Relaxed structures: InGaSb2

In InGaSb2, every Sb atom was replaced by N, P or As. Each began in the structure of InGaSb2, and the atoms and the lattice relaxed within its symmetry.

InGaSb2 (Cmmm), unstable to distortion according to a learned potential, relaxed in r2SCAN (VASP) (doubtful: it relaxed to a cell whose proportions differ from the given one's by over 8%):
{"group": "Cmmm", "cell": {"a": 6.485, "b": 15.874, "c": 3.95}, "sites": [["Ga", "4i", 0, 0.3695, 0], ["In", "4i", 0, 0.1218, 0], ["Sb", "4f", 0.25, 0.25, 0.5], ["Sb", "4h", 0.2284, 0.5, 0.5]]}

InGaN2 (Cmmm), unstable to distortion according to a learned potential, relaxed in PBEsol (VASP):
{"group": "Cmmm", "cell": {"a": 5.638, "b": 11.407, "c": 2.854}, "sites": [["Ga", "4i", 0, 0.3887, 0], ["In", "4i", 0, 0.137, 0], ["N", "4f", 0.25, 0.25, 0.5], ["N", "4h", 0.2254, 0.5, 0.5]]}

InGaN2 (Cmmm), unstable to distortion according to a learned potential, relaxed in r2SCAN (VASP):
{"group": "Cmmm", "cell": {"a": 5.647, "b": 11.453, "c": 2.852}, "sites": [["Ga", "4i", 0, 0.3911, 0], ["In", "4i", 0, 0.1392, 0], ["N", "4f", 0.25, 0.25, 0.5], ["N", "4h", 0.2267, 0.5, 0.5]]}

InGaP2 (Cmmm), unstable to distortion according to a learned potential, relaxed in PBEsol (VASP):
{"group": "Cmmm", "cell": {"a": 7.042, "b": 12.47, "c": 3.355}, "sites": [["Ga", "4i", 0, 0.3529, 0], ["In", "4i", 0, 0.1188, 0], ["P", "4f", 0.25, 0.25, 0.5], ["P", "4h", 0.1538, 0.5, 0.5]]}

InGaP2 (Cmmm), unstable to distortion according to a learned potential, relaxed in r2SCAN (VASP):
{"group": "Cmmm", "cell": {"a": 7.163, "b": 12.508, "c": 3.435}, "sites": [["Ga", "4i", 0, 0.3528, 0], ["In", "4i", 0, 0.1212, 0], ["P", "4f", 0.25, 0.25, 0.5], ["P", "4h", 0.1476, 0.5, 0.5]]}

InGaAs2 (Cmmm), unstable to distortion according to a learned potential, relaxed in PBEsol (VASP):
{"group": "Cmmm", "cell": {"a": 6.11, "b": 14.61, "c": 3.624}, "sites": [["As", "4f", 0.25, 0.25, 0.5], ["As", "4h", 0.2076, 0.5, 0.5], ["Ga", "4i", 0, 0.3619, 0], ["In", "4i", 0, 0.1195, 0]]}

InGaAs2 (Cmmm), held on the lattice of InGaSb2, relaxed in PBEsol (VASP):
{"group": "Cmmm", "cell": {"a": 6.731, "b": 15.17, "c": 3.812}, "sites": [["As", "4f", 0.25, 0.25, 0.5], ["As", "4h", 0.1759, 0.5, 0.5], ["Ga", "4i", 0, 0.3472, 0], ["In", "4i", 0, 0.1244, 0]]}

InGaAs2 (Cmmm), held on the lattice of InGaSb2, relaxed in r2SCAN (VASP) (doubtful: it relaxed to a cell whose proportions differ from the given one's by over 8%):
{"group": "Cmmm", "cell": {"a": 6.488, "b": 15.877, "c": 3.948}, "sites": [["As", "4f", 0.25, 0.25, 0.5], ["As", "4h", 0.1743, 0.5, 0.5], ["Ga", "4i", 0, 0.3126, 0], ["In", "4i", 0, 0.1083, 0]]}
